Relaxed structures: HfCo

Films of HfCo with (110) faces were cut to different thicknesses. Each has the bulk's composition, and bare surfaces. The in-plane lattice was held at the bulk's, and all atoms relaxed.

The (110) surface of HfCo (Pm-3m), 4.4 Å film, spin-polarized, relaxed in PBEsol (VASP):
4
Lattice="3.1118 0 0 0 4.4008 0 0 0 15.2102" pbc="T T F"
Hf 0 2.2 6.488
Co 1.556 0 6.805
Co 1.556 2.2 8.405
Hf 0 0 8.722

The (110) surface of HfCo (Pm-3m), 6.6 Å film, spin-polarized, relaxed in PBEsol (VASP):
6
Lattice="3.1118 0 0 0 4.4008 0 0 0 17.4204" pbc="T T F"
Hf 0 2.2 6.493
Co 1.556 0 6.746
Hf 0 0 8.71
Co 1.556 2.2 8.71
Co 1.556 0 10.674
Hf 0 2.2 10.928

The (110) surface of HfCo (Pm-3m), 8.8 Å film, spin-polarized, relaxed in PBEsol (VASP):
8
Lattice="3.1118 0 0 0 4.4008 0 0 0 19.6306" pbc="T T F"
Hf 0 2.2 6.509
Co 1.556 0 6.785
Co 1.556 2.2 8.636
Hf 0 0 8.727
Hf 0 2.2 10.904
Co 1.556 0 10.995
Co 1.556 2.2 12.845
Hf 0 0 13.122

The (110) surface of HfCo (Pm-3m), 11.1 Å film, spin-polarized, relaxed in PBEsol (VASP):
10
Lattice="3.1118 0 0 0 4.4008 0 0 0 21.8408" pbc="T T F"
Hf 0 2.2 6.518
Co 1.556 0 6.791
Hf 0 0 8.733
Co 1.556 2.2 8.681
Co 1.556 0 10.92
Hf 0 2.2 10.92
Hf 0 0 13.107
Co 1.556 2.2 13.16
Co 1.556 0 15.05
Hf 0 2.2 15.323
